Relaxed structures: Ga2Al2BAs5

One point defect at a time was put into Ga2Al2BAs5: B-on-Ga antisite (site 1 of 2); Ga vacancy (site 2 of 2); As interstitial. The perfect cell has 40 atoms. Its lattice was held, and the atoms relaxed.

A neutral B-on-Ga antisite (site 1 of 2) in Ga2Al2BAs5 (R3m), 40-atom cell, relaxed in r2SCAN:
{"group": "R3m", "cell": {"a": 7.8, "c": 47.949}, "sites": [["Al", "3a", 0, 0, 0.0037], ["Al", "3a", 0, 0, 0.1982], ["Al", "9b", 0.0072, 0.5036, 0.2001], ["Al", "9b", 0.1706, 0.3412, 0.3353], ["As", "3a", 0, 0, 0.0553], ["As", "3a", 0, 0, 0.2494], ["As", "3a", 0, 0, 0.4437], ["As", "3a", 0, 0, 0.6459], ["As", "3a", 0, 0, 0.8504], ["As", "9b", 0.0001, 0.5001, 0.6523], ["As", "9b", 0.0027, 0.5013, 0.4451], ["As", "9b", 0.0307, 0.5153, 0.2519], ["As", "9b", 0.1672, 0.3345, 0.1803], ["As", "9b", 0.1696, 0.3393, 0.3873], ["B", "3a", 0, 0, 0.4004], ["B", "3a", 0, 0, 0.601], ["B", "9b", 0.0045, 0.5023, 0.4018], ["Ga", "3a", 0, 0, 0.7983], ["Ga", "9b", 0.1668, 0.3337, 0.9346], ["Ga", "9b", 0.1671, 0.3343, 0.1292]]}

A neutral B-on-Ga antisite (site 1 of 2) in Ga2Al2BAs5 (R3m), 40-atom cell, relaxed in PBEsol:
{"group": "R3m", "cell": {"a": 7.778, "c": 47.935}, "sites": [["Al", "3a", 0, 0, 0.3019], ["Al", "3a", 0, 0, 0.496], ["Al", "9b", 0.0091, 0.5046, 0.4979], ["Al", "9b", 0.1706, 0.3412, 0.6331], ["As", "3a", 0, 0, 0.0567], ["As", "3a", 0, 0, 0.2507], ["As", "3a", 0, 0, 0.4443], ["As", "3a", 0, 0, 0.6495], ["As", "3a", 0, 0, 0.8545], ["As", "9b", 0, 0.5, 0.8477], ["As", "9b", 0.0014, 0.5007, 0.6533], ["As", "9b", 0.006, 0.503, 0.4458], ["As", "9b", 0.1682, 0.3364, 0.3884], ["As", "9b", 0.1829, 0.3657, 0.5813], ["B", "3a", 0, 0, 0.0998], ["B", "3a", 0, 0, 0.899], ["B", "9b", 0.1689, 0.3378, 0.4316], ["Ga", "3a", 0, 0, 0.7016], ["Ga", "9b", 0.0001, 0.5001, 0.8986], ["Ga", "9b", 0.0011, 0.5005, 0.7043]]}

A neutral Ga vacancy (site 2 of 2) in Ga2Al2BAs5 (R3m), 40-atom cell, relaxed in r2SCAN:
{"group": "R3m", "cell": {"a": 7.8, "c": 47.949}, "sites": [["Al", "3a", 0, 0, 0.0039], ["Al", "3a", 0, 0, 0.1977], ["Al", "9b", 0, 0.5, 0.0038], ["Al", "9b", 0.1747, 0.3493, 0.5309], ["As", "3a", 0, 0, 0.0556], ["As", "3a", 0, 0, 0.2493], ["As", "3a", 0, 0, 0.4453], ["As", "3a", 0, 0, 0.6522], ["As", "3a", 0, 0, 0.8419], ["As", "9b", 0.0001, 0.5, 0.6523], ["As", "9b", 0.0011, 0.5006, 0.0554], ["As", "9b", 0.0173, 0.5086, 0.4454], ["As", "9b", 0.1668, 0.3335, 0.5825], ["As", "9b", 0.1683, 0.3366, 0.1807], ["B", "3a", 0, 0, 0.4022], ["B", "9b", 0.0002, 0.5001, 0.4029], ["Ga", "3a", 0, 0, 0.6011], ["Ga", "9b", 0.0006, 0.5003, 0.6012], ["Ga", "9b", 0.0026, 0.5013, 0.7964]]}

A neutral Ga vacancy (site 2 of 2) in Ga2Al2BAs5 (R3m), 40-atom cell, relaxed in PBEsol:
{"group": "R3m", "cell": {"a": 7.778, "c": 47.935}, "sites": [["Al", "3a", 0, 0, 0.8024], ["Al", "3a", 0, 0, 0.9951], ["Al", "9b", 0.0006, 0.5003, 0.9959], ["Al", "9b", 0.0199, 0.51, 0.8029], ["As", "3a", 0, 0, 0.1606], ["As", "3a", 0, 0, 0.3482], ["As", "3a", 0, 0, 0.5546], ["As", "3a", 0, 0, 0.7506], ["As", "3a", 0, 0, 0.9432], ["As", "9b", 0.0015, 0.5008, 0.7511], ["As", "9b", 0.0041, 0.5021, 0.1528], ["As", "9b", 0.1668, 0.3336, 0.2775], ["As", "9b", 0.1671, 0.3342, 0.6809], ["As", "9b", 0.1811, 0.3622, 0.8875], ["B", "3a", 0, 0, 0.5977], ["B", "9b", 0.1677, 0.3354, 0.9301], ["Ga", "3a", 0, 0, 0.3995], ["Ga", "9b", 0.1671, 0.3342, 0.7319], ["Ga", "9b", 0.1697, 0.3393, 0.5373]]}

A neutral As interstitial in Ga2Al2BAs5 (R3m), 40-atom cell, relaxed in r2SCAN:
41
Lattice="-3.9001 -6.7552 0 3.9001 -6.7552 0 0 4.5035 15.9829" pbc="T T T"
Al -1.821 -10.332 0.011
Al 0.242 -6.759 0.011
Al -3.611 -6.917 0.249
Al -1.864 -3.422 0.165
As -1.433 -8.174 2.07
As 0.407 -6.539 2.491
As 1.971 -3.829 2.491
As -1.936 -3.38 2.636
As -0.198 0.12 2.709
B -0.104 -11.337 3.293
B 1.971 -7.744 3.293
B 0.006 -4.501 3.272
B -2.531 -7.54 3.561
As -0.077 -11.206 5.337
As 1.871 -7.832 5.337
As -0.029 -4.481 5.34
As -2.122 -7.776 5.476
Ga -0.099 -8.944 6.13
Ga 1.909 -5.6 6.232
Ga -2.021 -5.497 6.27
Ga -0.145 -2.248 6.27
As -0.014 -8.993 8.58
As 1.977 -5.639 8.64
As -1.942 -5.595 8.686
As -0.021 -2.268 8.686
Al 0.025 -6.756 9.475
Al -1.986 -3.351 9.547
Al 1.968 -3.39 9.475
Al 0.022 -0.007 9.523
As 0.099 -6.784 11.899
As 2.029 -3.44 11.899
As -1.903 -3.399 11.981
As 0.092 -0.047 11.961
Ga 2.076 -1.193 12.739
Ga 0.078 -4.543 12.786
Ga -1.872 -1.145 12.838
Ga 0.06 2.201 12.838
As 2.26 -1.299 15.132
As 0.109 -4.561 15.221
As -1.783 -1.16 15.276
As 0.118 2.133 15.276

A neutral As interstitial in Ga2Al2BAs5 (R3m), 40-atom cell, relaxed in PBEsol:
41
Lattice="-3.889 -6.736 0 3.889 -6.736 0 0 4.4906 15.9783" pbc="T T T"
Al 0.291 -6.708 0
Al 2.071 -3.626 0
Al -1.881 -3.399 0.179
Al -3.493 -6.959 0.306
As -1.465 -8.13 2.024
As 0.394 -6.5 2.485
As 1.942 -3.819 2.485
As -1.961 -3.353 2.65
As -0.217 0.131 2.722
B -0.101 -11.274 3.283
B 1.94 -7.739 3.283
B -0.018 -4.475 3.267
B -2.528 -7.516 3.561
As -0.085 -11.166 5.323
As 1.854 -7.806 5.323
As -0.039 -4.463 5.326
As -2.119 -7.752 5.472
Ga -0.105 -8.915 6.135
Ga 1.897 -5.58 6.219
Ga -2.024 -5.473 6.264
Ga -0.157 -2.238 6.264
As -0.022 -8.963 8.576
As 1.979 -5.628 8.623
As -1.936 -5.571 8.678
As -0.027 -2.265 8.678
Al 0.026 -6.73 9.473
Al 1.957 -3.386 9.473
Al 0.029 -0.011 9.524
Al -1.991 -3.335 9.555
As 0.104 -6.757 11.896
As 2.02 -3.439 11.896
As -1.902 -3.387 11.988
As 0.104 -0.055 11.962
Ga 2.086 -1.199 12.742
Ga 0.072 -4.527 12.799
Ga -1.863 -1.136 12.839
Ga 0.057 2.189 12.839
As 2.353 -1.353 15.127
As 0.08 -4.531 15.236
As -1.75 -1.142 15.271
As 0.119 2.095 15.271
